Crystal record: SrSnPbTe3 (Imm2)

This crystal was modelled from CaPb2Te3 (Immm) by replacing 50% of the Pb by Sn in an ordered pattern, then replacing Ca by Sr.

r2SCAN: meta-GGA DFT (our DFT code), gave the structure
HSE06: hybrid DFT (VASP), at the r2SCAN geometry
PBEsol: plane-wave DFT (our DFT code), relaxed for itself
r2SCAN+SOC: meta-GGA DFT (our DFT code), relaxed for itself

Computing times, on virtual CPUs of a shared AMD EPYC server
Method | k-points | One run
r2SCAN (our DFT code) | 5×5×5 | 73 s on 1 CPU
PBEsol (our DFT code) | 5×5×5 | 46 s on 1 CPU
r2SCAN+SOC (our DFT code) | 5×5×5 | 82 s on 2 CPUs
SCAN+rVV10 (VASP) | 5×5×5 | not given
HSE06 (VASP) | 3×3×3 | not given
One run is the wall time to compute the 6-atom cell from scratch, at fixed geometry with those k-points, plus any analysis of its bands, orbitals and charges, which differs between methods.

{"space_group": "Imm2 (No. 44)", "abc_angstrom": [4.634, 6.536, 13.95], "angles": [90, 90, 90], "sites": [["Sr", "2a", 0, 0, 0.001], ["Te", "2b", 0.5, 0, 0.4957], ["Te", "2b", 0.5, 0, 0.1739], ["Te", "2b", 0, 0.5, 0.3298], ["Sn", "2a", 0, 0, 0.3342], ["Pb", "2a", 0, 0, 0.6654]]}

Sr has 6 Te at 3.27 to 3.34 Å; Sn has 6 Te at 3.22 to 3.27 Å.

Property | Method and value
Band gap (eV) | r2SCAN gives 1.18, HSE06 gives 1.36, PBEsol gives 0.91, r2SCAN+SOC gives 0.69
Formation energy (eV/atom) | r2SCAN gives −0.914, PBEsol gives −0.778, r2SCAN+SOC gives −0.872
Volume per atom (Å³) | r2SCAN gives 35.21, PBEsol gives 33.75, r2SCAN+SOC gives 35.19
Bulk modulus (GPa) | PBEsol gives 42
Harmonic-mean electron mass (m_e) | r2SCAN gives 0.146, PBEsol gives 0.132, r2SCAN+SOC gives 0.154
Harmonic-mean hole mass (m_e) | r2SCAN gives 0.21, r2SCAN+SOC gives 0.17

In r2SCAN the gap is indirect.

At 0 K, r2SCAN finds it unstable, with imaginary vibration at the zone centre (down to 51i cm⁻¹).